Relaxed structures: LaSF

In LaSF, one S atom in 8 was replaced by N, P or Se. All runs used one cell of 24 atoms, in which the atoms and the lattice relaxed.

LaSF (P4/nmm), relaxed in r2SCAN+D3(BJ)-ATM:
{"group": "P4/nmm", "origin": 2, "cell": {"a": 4.043, "c": 6.947}, "sites": [["F", "2a", 0.25, 0.75, 0], ["La", "2c", 0.25, 0.25, 0.23], ["S", "2c", 0.25, 0.25, 0.6516]]}

LaSF (P4/nmm), relaxed in PBEsol0:
{"group": "P4/nmm", "origin": 2, "cell": {"a": 4.005, "c": 6.893}, "sites": [["F", "2a", 0.25, 0.75, 0], ["La", "2c", 0.25, 0.25, 0.2295], ["S", "2c", 0.25, 0.25, 0.6509]]}

N substituting for S in LaSF (P4/nmm), 1 in 8, spin-polarized, relaxed in HSE06:
{"group": "I4mm", "cell": {"a": 7.954, "c": 14.2}, "sites": [["F", "8d", 0, 0.2472, 0.5031], ["F", "8d", 0, 0.2546, 0.997], ["La", "2a", 0, 0, 0.0991], ["La", "2a", 0, 0, 0.621], ["La", "4b", 0, 0.5, 0.114], ["La", "8c", 0.2394, 0.2394, 0.3817], ["N", "2a", 0, 0, 0.3513], ["S", "2a", 0, 0, 0.8252], ["S", "4b", 0, 0.5, 0.3225], ["S", "8c", 0.2429, 0.2429, 0.1757]]}

N substituting for S in LaSF (P4/nmm), 1 in 8, spin-polarized, relaxed in PBEsol:
{"group": "I4mm", "cell": {"a": 7.889, "c": 14.007}, "sites": [["F", "8d", 0, 0.2465, 0.5029], ["F", "8d", 0, 0.2546, 0.9971], ["La", "2a", 0, 0, 0.1016], ["La", "2a", 0, 0, 0.6211], ["La", "4b", 0, 0.5, 0.1137], ["La", "8c", 0.2397, 0.2397, 0.3819], ["N", "2a", 0, 0, 0.3488], ["S", "2a", 0, 0, 0.8256], ["S", "4b", 0, 0.5, 0.3222], ["S", "8c", 0.2434, 0.2434, 0.1758]]}

N substituting for S in LaSF (P4/nmm), 1 in 8, spin-polarized, relaxed in r2SCAN:
{"group": "I4mm", "cell": {"a": 7.983, "c": 14.169}, "sites": [["F", "8d", 0, 0.2465, 0.503], ["F", "8d", 0, 0.255, 0.9969], ["La", "2a", 0, 0, 0.0992], ["La", "2a", 0, 0, 0.6209], ["La", "4b", 0, 0.5, 0.1138], ["La", "8c", 0.2395, 0.2395, 0.3821], ["N", "2a", 0, 0, 0.3509], ["S", "2a", 0, 0, 0.8261], ["S", "4b", 0, 0.5, 0.3233], ["S", "8c", 0.2429, 0.2429, 0.1751]]}

N substituting for S in LaSF (P4/nmm), 1 in 8, spin-polarized, relaxed in r2SCAN+D3(BJ)-ATM:
{"group": "I4mm", "cell": {"a": 7.962, "c": 14.111}, "sites": [["F", "8d", 0, 0.2464, 0.503], ["F", "8d", 0, 0.2549, 0.9969], ["La", "2a", 0, 0, 0.1001], ["La", "2a", 0, 0, 0.621], ["La", "4b", 0, 0.5, 0.1137], ["La", "8c", 0.2396, 0.2396, 0.3821], ["N", "2a", 0, 0, 0.3501], ["S", "2a", 0, 0, 0.8262], ["S", "4b", 0, 0.5, 0.3232], ["S", "8c", 0.243, 0.243, 0.1752]]}

N substituting for S in LaSF (P4/nmm), 1 in 8, spin-polarized, relaxed in PBEsol0:
{"group": "I4mm", "cell": {"a": 7.89, "c": 14.003}, "sites": [["F", "8d", 0, 0.2467, 0.503], ["F", "8d", 0, 0.2549, 0.9969], ["La", "2a", 0, 0, 0.0999], ["La", "2a", 0, 0, 0.6206], ["La", "4b", 0, 0.5, 0.1134], ["La", "8c", 0.2397, 0.2397, 0.3824], ["N", "2a", 0, 0, 0.3507], ["S", "2a", 0, 0, 0.826], ["S", "4b", 0, 0.5, 0.3226], ["S", "8c", 0.2432, 0.2432, 0.1754]]}

P substituting for S in LaSF (P4/nmm), 1 in 8, spin-polarized, relaxed in HSE06:
{"group": "I4mm", "cell": {"a": 8.087, "c": 14.063}, "sites": [["F", "8d", 0, 0.2487, 0.5018], ["F", "8d", 0, 0.2497, 0.9995], ["La", "2a", 0, 0, 0.1081], ["La", "2a", 0, 0, 0.6157], ["La", "4b", 0, 0.5, 0.1162], ["La", "8c", 0.249, 0.249, 0.884], ["P", "2a", 0, 0, 0.3294], ["S", "2a", 0, 0, 0.8234], ["S", "4b", 0, 0.5, 0.3251], ["S", "8c", 0.2471, 0.2471, 0.1749]]}

P substituting for S in LaSF (P4/nmm), 1 in 8, spin-polarized, relaxed in PBEsol:
{"group": "I4mm", "cell": {"a": 8.014, "c": 13.879}, "sites": [["F", "8d", 0, 0.2486, 0.5016], ["F", "8d", 0, 0.2506, 0.9997], ["La", "2a", 0, 0, 0.1097], ["La", "2a", 0, 0, 0.6158], ["La", "4b", 0, 0.5, 0.1155], ["La", "8c", 0.2494, 0.2494, 0.8844], ["P", "2a", 0, 0, 0.3265], ["S", "2a", 0, 0, 0.824], ["S", "4b", 0, 0.5, 0.3248], ["S", "8c", 0.2476, 0.2476, 0.175]]}

P substituting for S in LaSF (P4/nmm), 1 in 8, spin-polarized, relaxed in r2SCAN:
{"group": "I4mm", "cell": {"a": 8.118, "c": 14.027}, "sites": [["F", "8d", 0, 0.2483, 0.5016], ["F", "8d", 0, 0.2501, 0.9996], ["La", "2a", 0, 0, 0.1083], ["La", "2a", 0, 0, 0.6158], ["La", "4b", 0, 0.5, 0.1155], ["La", "8c", 0.2491, 0.2491, 0.8845], ["P", "2a", 0, 0, 0.3296], ["S", "2a", 0, 0, 0.8245], ["S", "4b", 0, 0.5, 0.3258], ["S", "8c", 0.2473, 0.2473, 0.1741]]}

P substituting for S in LaSF (P4/nmm), 1 in 8, spin-polarized, relaxed in r2SCAN+D3(BJ)-ATM:
{"group": "I4mm", "cell": {"a": 8.094, "c": 13.975}, "sites": [["F", "8d", 0, 0.2483, 0.5014], ["F", "8d", 0, 0.2502, 0.9997], ["La", "2a", 0, 0, 0.1086], ["La", "2a", 0, 0, 0.6159], ["La", "4b", 0, 0.5, 0.1155], ["La", "8c", 0.2492, 0.2492, 0.8846], ["P", "2a", 0, 0, 0.3291], ["S", "2a", 0, 0, 0.8247], ["S", "4b", 0, 0.5, 0.3258], ["S", "8c", 0.2475, 0.2475, 0.1741]]}

P substituting for S in LaSF (P4/nmm), 1 in 8, spin-polarized, relaxed in PBEsol0:
{"group": "I4mm", "cell": {"a": 8.02, "c": 13.87}, "sites": [["F", "8d", 0, 0.2484, 0.5015], ["F", "8d", 0, 0.25, 0.9997], ["La", "2a", 0, 0, 0.1083], ["La", "2a", 0, 0, 0.6155], ["La", "4b", 0, 0.5, 0.1153], ["La", "8c", 0.249, 0.249, 0.8847], ["P", "2a", 0, 0, 0.3288], ["S", "2a", 0, 0, 0.8242], ["S", "4b", 0, 0.5, 0.3255], ["S", "8c", 0.2474, 0.2474, 0.1745]]}

Se substituting for S in LaSF (P4/nmm), 1 in 8, relaxed in HSE06:
{"group": "I4mm", "cell": {"a": 8.105, "c": 14.023}, "sites": [["F", "8d", 0, 0.2492, 0.9997], ["F", "8d", 0, 0.2517, 0.5006], ["La", "2a", 0, 0, 0.1112], ["La", "2a", 0, 0, 0.6139], ["La", "4b", 0, 0.5, 0.1168], ["La", "8c", 0.2477, 0.2477, 0.8853], ["S", "2a", 0, 0, 0.8245], ["S", "4b", 0, 0.5, 0.3257], ["S", "8c", 0.2498, 0.2498, 0.6748], ["Se", "2a", 0, 0, 0.3237]]}

Se substituting for S in LaSF (P4/nmm), 1 in 8, relaxed in PBEsol:
{"group": "I4mm", "cell": {"a": 8.035, "c": 13.854}, "sites": [["F", "8d", 0, 0.2496, 0.9998], ["F", "8d", 0, 0.2516, 0.5005], ["La", "2a", 0, 0, 0.1109], ["La", "2a", 0, 0, 0.6136], ["La", "4b", 0, 0.5, 0.1165], ["La", "8c", 0.2477, 0.2477, 0.8855], ["S", "2a", 0, 0, 0.8244], ["S", "4b", 0, 0.5, 0.3256], ["S", "8c", 0.2498, 0.2498, 0.6749], ["Se", "2a", 0, 0, 0.3237]]}

Se substituting for S in LaSF (P4/nmm), 1 in 8, relaxed in r2SCAN:
{"group": "I4mm", "cell": {"a": 8.137, "c": 13.993}, "sites": [["F", "8d", 0, 0.2495, 0.9998], ["F", "8d", 0, 0.2517, 0.5005], ["La", "2a", 0, 0, 0.1111], ["La", "2a", 0, 0, 0.6135], ["La", "4b", 0, 0.5, 0.1162], ["La", "8c", 0.2477, 0.2477, 0.8857], ["S", "2a", 0, 0, 0.8254], ["S", "4b", 0, 0.5, 0.3264], ["S", "8c", 0.2497, 0.2497, 0.674], ["Se", "2a", 0, 0, 0.3246]]}

Se substituting for S in LaSF (P4/nmm), 1 in 8, relaxed in r2SCAN+D3(BJ)-ATM:
{"group": "I4mm", "cell": {"a": 8.113, "c": 13.94}, "sites": [["F", "8d", 0, 0.2496, 0.9999], ["F", "8d", 0, 0.2517, 0.5005], ["La", "2a", 0, 0, 0.1111], ["La", "2a", 0, 0, 0.6135], ["La", "4b", 0, 0.5, 0.1162], ["La", "8c", 0.2478, 0.2478, 0.8857], ["S", "2a", 0, 0, 0.8254], ["S", "4b", 0, 0.5, 0.3264], ["S", "8c", 0.2497, 0.2497, 0.674], ["Se", "2a", 0, 0, 0.3246]]}

Se substituting for S in LaSF (P4/nmm), 1 in 8, relaxed in PBEsol0:
{"group": "I4mm", "cell": {"a": 8.038, "c": 13.834}, "sites": [["F", "8d", 0, 0.2495, 0.9998], ["F", "8d", 0, 0.2517, 0.5005], ["La", "2a", 0, 0, 0.1107], ["La", "2a", 0, 0, 0.6133], ["La", "4b", 0, 0.5, 0.1161], ["La", "8c", 0.2478, 0.2478, 0.8859], ["S", "2a", 0, 0, 0.8249], ["S", "4b", 0, 0.5, 0.3261], ["S", "8c", 0.2498, 0.2498, 0.6744], ["Se", "2a", 0, 0, 0.3241]]}
